Relaxed structures: Ga3TeSeS

The amount of Al in a sheet of Ga3TeSeS was varied, by putting it in place of one Ga atom (next to 1 Ga, 1 S and 2 Te) in cells of 36, 24 and 12 atoms. In each cell the atoms and the in-plane lattice relaxed.

A sheet of Ga3TeSeS, relaxed in HSE06 (our DFT code):
12
Lattice="10.0859 -0.0005 0 -0.7277 3.7622 0 0 0 17.9903" pbc="T T F"
Se 2.178 0.421 6.522
Se 8.618 1.667 6.554
S 5.034 2.925 6.628
Ga 6.41 1.24 7.625
Ga 2.928 2.518 7.629
Ga 0.003 0.001 7.677
Ga 0.014 0.003 10.137
Ga 6.375 1.233 10.08
Ga 2.981 2.528 10.078
S 5.041 2.927 11.068
Te 2.252 0.436 11.468
Te 8.561 1.656 11.47

A sheet of Ga3TeSeS, relaxed in PBEsol (GPAW):
12
Lattice="10.0173 -0.0016 0 -0.7232 3.7387 0 0 0 17.9903" pbc="T T F"
Se 2.162 0.418 6.497
Se 8.56 1.656 6.534
S 5.002 2.907 6.6
Ga 6.367 1.232 7.636
Ga 2.905 2.501 7.635
Ga 0.004 0.001 7.685
Ga 0.015 0.003 10.128
Ga 6.335 1.225 10.078
Ga 2.952 2.51 10.072
S 5.007 2.908 11.106
Te 2.234 0.432 11.484
Te 8.507 1.646 11.482

Al substituting for Ga (next to 1 Ga, 1 S and 2 Te) in a sheet of Ga3TeSeS, 5.56% Al, relaxed in HSE06 (our DFT code):
36
Lattice="8.6338 7.5268 0 -10.8178 3.7641 0 0 0 17.9903" pbc="T T F"
Se -8.638 4.196 6.516
Se 1.456 4.176 6.516
Se 0.724 7.949 6.523
Se -1.469 1.668 6.555
S -5.056 2.928 6.627
Se -2.196 5.43 6.553
S -5.788 6.689 6.623
S 4.306 6.688 6.627
Se -2.925 9.197 6.553
Ga -7.169 2.529 7.618
Ga -4.411 5.012 7.61
Ga 5.682 4.994 7.61
Ga 2.197 6.27 7.618
Ga 4.955 8.767 7.618
Ga -10.805 3.767 7.668
Ga -0.715 3.766 7.668
Ga -7.891 6.283 7.687
Ga -1.454 7.528 7.669
Ga -7.11 2.535 10.069
Ga -10.805 3.772 10.13
Ga -0.713 3.761 10.13
Ga -4.436 4.986 10.066
Ga 5.649 5.01 10.066
Ga 2.254 6.287 10.069
Ga -1.445 7.529 10.127
Ga 4.92 8.761 10.072
Al -7.809 6.298 10.187
S -5.049 2.926 11.062
S -5.762 6.694 11.076
S 4.313 6.692 11.062
Te -1.529 1.656 11.466
Te -8.573 4.182 11.496
Te 1.511 4.213 11.496
Te -2.255 5.418 11.459
Te 0.798 7.963 11.452
Te -2.984 9.186 11.459

Al substituting for Ga (next to 1 Ga, 1 S and 2 Te) in a sheet of Ga3TeSeS, 5.56% Al, relaxed in PBEsol (GPAW):
36
Lattice="8.5773 7.4804 0 -10.7482 3.7421 0 0 0 17.9903" pbc="T T F"
Se -1.459 1.658 6.536
Se 1.446 4.147 6.489
Se -8.583 4.174 6.489
Se -2.181 5.396 6.533
Se 0.718 7.901 6.501
Se -2.906 9.143 6.533
S -5.022 2.911 6.599
S -5.753 6.649 6.592
S 4.279 6.648 6.599
Ga -7.127 2.517 7.625
Ga -4.384 4.983 7.62
Ga 5.644 4.963 7.62
Ga 2.179 6.228 7.625
Ga 4.922 8.714 7.63
Ga -10.732 3.746 7.676
Ga -0.707 3.743 7.676
Ga -7.843 6.245 7.692
Ga -1.444 7.482 7.677
Ga -7.074 2.522 10.063
Ga -0.703 3.738 10.122
Ga -10.731 3.752 10.122
Ga -4.404 4.956 10.062
Ga 5.616 4.98 10.062
Ga 2.23 6.242 10.063
Ga -1.434 7.484 10.119
Ga 4.889 8.707 10.07
Al -7.759 6.261 10.186
S -5.016 2.91 11.099
S -5.722 6.655 11.113
S 4.284 6.651 11.099
Te -1.516 1.647 11.477
Te -8.522 4.155 11.518
Te 1.496 4.188 11.518
Te -2.236 5.386 11.469
Te 0.791 7.915 11.464
Te -2.961 9.132 11.469

Al substituting for Ga (next to 1 Ga, 1 S and 2 Te) in a sheet of Ga3TeSeS, 5.56% Al, relaxed in r2SCAN (our DFT code):
36
Lattice="8.6243 7.5222 0 -10.8074 3.7634 0 0 0 17.9903" pbc="T T F"
Se -8.63 4.195 6.523
Se 1.453 4.174 6.523
Se 0.723 7.945 6.533
Se -1.466 1.668 6.565
S -5.053 2.927 6.632
Se -2.193 5.428 6.562
S -5.784 6.686 6.628
S 4.3 6.684 6.632
Se -2.922 9.193 6.562
Ga -7.164 2.53 7.627
Ga -4.407 5.011 7.616
Ga 5.676 4.991 7.616
Ga 2.193 6.265 7.627
Ga 4.948 8.762 7.624
Ga -10.793 3.766 7.679
Ga -0.713 3.765 7.679
Ga -7.885 6.28 7.697
Ga -1.453 7.524 7.68
Ga -7.104 2.535 10.06
Ga -10.795 3.771 10.124
Ga -0.713 3.76 10.124
Ga -4.429 4.983 10.054
Ga 5.646 5.009 10.054
Ga 2.25 6.283 10.06
Ga -1.445 7.526 10.122
Ga 4.913 8.756 10.061
Al -7.8 6.296 10.184
S -5.044 2.926 11.051
S -5.752 6.693 11.066
S 4.307 6.688 11.051
Te 0.8 7.96 11.444
Te -1.531 1.655 11.458
Te -8.564 4.179 11.492
Te 1.509 4.213 11.492
Te -2.255 5.416 11.453
Te -2.983 9.182 11.453

Al substituting for Ga (next to 1 Ga, 1 S and 2 Te) in a sheet of Ga3TeSeS, 8.33% Al, relaxed in HSE06 (our DFT code):
24
Lattice="10.0803 -0.003 0 -1.4566 7.5277 0 0 0 17.9903" pbc="T T F"
Se 2.18 0.429 6.515
Se 8.612 1.665 6.55
Se 1.455 4.178 6.515
S 5.025 2.923 6.618
Se 7.884 5.43 6.553
S 4.298 6.689 6.628
Ga 6.4 1.246 7.609
Ga 5.673 4.993 7.608
Ga 2.184 6.279 7.613
Ga 0.013 0.004 7.664
Ga 2.925 2.518 7.681
Ga -0.715 3.766 7.663
Ga 0.013 0.009 10.124
Ga 6.373 1.222 10.065
Ga -0.716 3.761 10.123
Ga 5.641 5.006 10.063
Ga 2.249 6.291 10.067
Al 3.007 2.533 10.179
S 5.049 2.929 11.079
S 4.306 6.689 11.063
Te 2.244 0.418 11.489
Te 8.552 1.654 11.463
Te 1.508 4.21 11.488
Te 7.826 5.42 11.453

Al substituting for Ga (next to 1 Ga, 1 S and 2 Te) in a sheet of Ga3TeSeS, 8.33% Al, relaxed in PBEsol (GPAW):
24
Lattice="10.0107 -0.0051 0 -1.4481 7.4825 0 0 0 17.9903" pbc="T T F"
Se 2.164 0.427 6.489
Se 8.552 1.653 6.529
Se 1.444 4.15 6.489
Se 7.83 5.396 6.535
S 4.99 2.904 6.585
S 4.267 6.647 6.6
Ga 6.354 1.238 7.619
Ga 5.631 4.96 7.618
Ga 2.163 6.24 7.621
Ga 0.015 0.006 7.671
Ga 2.903 2.501 7.686
Ga -0.709 3.742 7.67
Ga 0.017 0.013 10.115
Ga 6.331 1.214 10.062
Ga -0.708 3.737 10.114
Ga 5.603 4.975 10.059
Ga 2.22 6.25 10.062
Al 2.986 2.518 10.177
S 5.017 2.911 11.119
S 4.274 6.648 11.101
Te 2.225 0.413 11.509
Te 8.495 1.642 11.475
Te 1.492 4.185 11.508
Te 7.776 5.387 11.46

Al substituting for Ga (next to 1 Ga, 1 S and 2 Te) in a sheet of Ga3TeSeS, 8.33% Al, relaxed in r2SCAN (our DFT code):
24
Lattice="10.0716 -0.004 0 -1.456 7.5251 0 0 0 17.9903" pbc="T T F"
Se 2.177 0.428 6.523
Se 1.452 4.176 6.523
Se 8.606 1.664 6.56
S 5.02 2.922 6.622
Se 7.878 5.428 6.562
S 4.292 6.686 6.634
Ga 6.394 1.246 7.614
Ga 5.667 4.99 7.613
Ga 2.18 6.276 7.622
Ga 0.014 0.004 7.674
Ga 2.921 2.516 7.691
Ga -0.715 3.765 7.673
Ga 0.013 0.009 10.118
Ga 6.371 1.22 10.053
Ga -0.718 3.76 10.118
Ga 5.637 5.005 10.051
Ga 2.244 6.288 10.058
Al 3.006 2.532 10.176
S 5.049 2.928 11.068
S 4.301 6.686 11.051
Te 7.816 5.418 11.445
Te 2.243 0.416 11.484
Te 8.543 1.651 11.456
Te 1.506 4.211 11.483

Al substituting for Ga (next to 1 Ga, 1 S and 2 Te) in a sheet of Ga3TeSeS, 16.7% Al, relaxed in HSE06 (our DFT code):
12
Lattice="10.0754 -0.0024 0 -0.7277 3.762 0 0 0 17.9903" pbc="T T F"
Se 2.185 0.423 6.508
Se 8.608 1.665 6.547
S 5.018 2.922 6.616
Ga 0.023 0.005 7.647
Ga 6.391 1.236 7.592
Ga 2.91 2.514 7.668
Ga 6.368 1.232 10.049
Ga 0.012 0.002 10.108
Al 3.003 2.532 10.168
S 5.044 2.927 11.076
Te 8.548 1.653 11.447
Te 2.229 0.431 11.509

Al substituting for Ga (next to 1 Ga, 1 S and 2 Te) in a sheet of Ga3TeSeS, 16.7% Al, relaxed in PBEsol (GPAW):
12
Lattice="10.0039 -0.0042 0 -0.7232 3.7388 0 0 0 17.9903" pbc="T T F"
Se 2.172 0.42 6.479
Se 8.547 1.653 6.529
S 4.98 2.903 6.584
Ga 6.343 1.227 7.601
Ga 0.028 0.005 7.654
Ga 2.885 2.497 7.673
Ga 6.323 1.223 10.045
Ga 0.019 0.004 10.1
Al 2.978 2.515 10.168
S 5.007 2.908 11.115
Te 2.207 0.427 11.535
Te 8.491 1.642 11.454

Al substituting for Ga (next to 1 Ga, 1 S and 2 Te) in a sheet of Ga3TeSeS, 16.7% Al, relaxed in r2SCAN (our DFT code):
12
Lattice="10.0699 -0.0033 0 -0.7276 3.7616 0 0 0 17.9903" pbc="T T F"
Se 2.184 0.422 6.514
Se 8.605 1.665 6.557
S 5.014 2.921 6.621
Ga 6.388 1.236 7.596
Ga 0.025 0.005 7.657
Ga 2.906 2.513 7.678
Ga 6.368 1.232 10.036
Ga 0.01 0.002 10.102
Al 3.001 2.532 10.165
S 5.044 2.927 11.064
Te 8.541 1.652 11.439
Te 2.225 0.43 11.507
